CoCu2SiSe4 (I-42m)

CoCu2SiSe4 was modelled from CaCu2SiS4 (I-42m) by replacing S by Se, then replacing Ca by Co.

The DFT code relaxed the cell in r2SCAN, with the DFT code's soft PAW datasets, plane waves to 500 eV, Gaussian smearing of 0.1 eV. A copy was also relaxed with the hybrid HSE06 and PBEsol.

Computing times, on virtual CPUs of a shared AMD EPYC server
Method | k-points | One run
r2SCAN | 9×9×9 | 2.9 min on 6 CPUs
PBEsol | 9×9×9 | 2.1 min on 2 CPUs
r2SCAN+rVV10 | 9×9×9 | 3.2 min on 4 CPUs
HISS | 3×3×3 | 1.7 min on 2 CPUs
HSE06 | 3×3×3 | 1.8 min on 2 CPUs
One run is the wall time to compute the 8-atom cell from scratch, at fixed geometry with those k-points, plus any analysis of its bands, orbitals and charges, which differs between methods. Semilocal runs correct the energies, forces and stresses of HISS and HSE06 for a coarse k-mesh, and a single run's time leaves them out.

The cell's proportions changed by 26% as it relaxed. The HSE06 k-mesh is coarse, which can put its gap about 0.05 eV off. Bulk CoCu2SiSe4 was computed with parallel spins. At its relaxed geometry under PBEsol, the lower of two antiparallel starts ends about 40 meV per magnetic atom lower, so the moment, gap and stability given are not the ground state's. That test may not hold for r2SCAN, which finds much larger moments.

The crystal is tetragonal (I-42m). Its primitive cell in fractional coordinates:
a, b, c = 6.733, 6.733, 6.733 Å; α, β, γ = 131.84°, 131.84°, 70.49°
Si 0.5 0.5 0
Se 0.1351 0.6173 0
Se 0.3827 0.3827 0.5178
Se 0.6173 0.1351 0
Se 0.8649 0.8649 0.4822
Co 0 0 0
Cu 0.25 0.75 0.5
Cu 0.75 0.25 0.5

Band gap (eV): r2SCAN gives 0.34, HSE06 gives 1.56, PBEsol gives 0.00
Formation energy (eV/atom): r2SCAN gives −0.362, HSE06 gives −0.533, PBEsol gives −0.198
Spin moment per atom (μB): r2SCAN gives 0.37, HSE06 gives 0.38, PBEsol gives 0.34
Volume per atom (Å³): r2SCAN gives 20.76, HSE06 gives 21.32, PBEsol gives 19.99

In r2SCAN the valence edge is mainly Se p and Cu d; the conduction edge is mainly Co d. The hybrid HISS in a DFT program disagrees on the band gap, giving 2.12 eV.

At 0 K, r2SCAN finds no imaginary vibration at the zone centre.